Relaxed structures: Mn2CoGaN

In Mn2CoGaN, a fraction x of the Mn atoms was replaced by Zn. Every composition used one cell of 10 atoms with 4 of these sites, and the atoms and the lattice relaxed.

MnZnCoGaN (Pmmm), spin-polarized, relaxed in PBE (VASP):
{"group": "Pmmm", "cell": {"a": 3.762, "b": 3.97, "c": 4.063}, "sites": [["Co", "1g", 0, 0.5, 0.5], ["Ga", "1a", 0, 0, 0], ["Mn", "1d", 0.5, 0, 0.5], ["N", "1h", 0.5, 0.5, 0.5], ["Zn", "1f", 0.5, 0.5, 0]]}

Zn2CoGaN (P4/mmm), spin-polarized, relaxed in PBE (VASP):
{"group": "P4/mmm", "cell": {"a": 4.268, "c": 3.688}, "sites": [["Co", "1c", 0.5, 0.5, 0], ["Ga", "1a", 0, 0, 0], ["N", "1d", 0.5, 0.5, 0.5], ["Zn", "2e", 0, 0.5, 0.5]]}
